Computed properties of SmAuO2 (R-3m)

This crystal was modelled from SmCuO2 (R-3m) by replacing Cu by Au.

We optimised the atoms and lattice with plane-wave PBEsol in VASP, keeping the symmetry. For comparison we relaxed it with the machine-learned potential MACE-MPA-0.

Computing times, on virtual CPUs of a shared AMD EPYC server
Method | k-points | One run
PBEsol (VASP) | 12×12×12 | 2.6 min on 8 CPUs
r2SCAN (VASP) | 12×12×12 | 39 min on 8 CPUs
SCAN+rVV10 (VASP) | 12×12×12 | 23 min on 8 CPUs
HSE06 (VASP) | 7×7×7 | 95 min on 16 CPUs
MACE-MPA-0 | n/a | under 1 s on 1 CPU
One run is the wall time to compute the 4-atom cell from scratch, at fixed geometry with those k-points, plus any analysis of its bands, orbitals and charges, which differs between methods.

PBEsol: Without U the 4f levels lie too near the Fermi level. The Fermi velocity is from interpolated bands, which at times puts it 10 to 20% too low. The density of states is a broadened average over interpolated bands, and can be 20% or more from the value at the Fermi level itself. The spins were started parallel, and another order may lie lower.

data_SmAuO2
_symmetry_space_group_name_H-M 'R-3m'
_symmetry_Int_Tables_number 166
_cell_length_a 3.667
_cell_length_b 3.667
_cell_length_c 17.709
_cell_angle_alpha 90
_cell_angle_beta 90
_cell_angle_gamma 120
loop_
_atom_site_label
_atom_site_fract_x
_atom_site_fract_y
_atom_site_fract_z
O1 0 0 0.3879
Au1 0 0 0.5
Sm1 0 0 0

Property | PBEsol | MACE-MPA-0
Formation energy (eV/atom) | −2.048 | −2.300
Spin moment per atom (μB) | 1.25 | n/a
Volume per atom (Å³) | 17.18 | 17.96
Bulk modulus (GPa) | n/a | 105
Density of states at E_F (states/eV per atom) | 1.29 | n/a
Mean Fermi velocity (10⁵ m/s) | 0.7 | n/a

It has no band gap in PBEsol, and the states at the Fermi level are mainly Sm f.

At 0 K, MACE-MPA-0 finds no imaginary vibration in a supercell of 32 atoms.